Relaxed structures: CdMnTe2

The crystal structure of CdMnTe2 at 1.5 GPa was changed from P3m1 to I-42d or R3m. The composition was held, and the atoms and the lattice relaxed at 1.5 GPa within each structure's symmetry.

CdMnTe2 (I-42d), at 1.5 GPa, spin-polarized, relaxed in PBEsol (VASP):
{"group": "I-42d", "cell": {"a": 6.282, "c": 12.62}, "sites": [["Cd", "4b", 0, 0, 0.5], ["Mn", "4a", 0, 0, 0], ["Te", "8d", 0.2327, 0.75, 0.125]]}

CdMnTe2 (R3m), at 1.5 GPa, spin-polarized, relaxed in PBEsol (VASP):
{"group": "R3m", "cell": {"a": 4.477, "c": 21.575}, "sites": [["Cd", "3a", 0, 0, 0.9988], ["Mn", "3a", 0, 0, 0.5022], ["Te", "3a", 0, 0, 0.3791], ["Te", "3a", 0, 0, 0.8699]]}
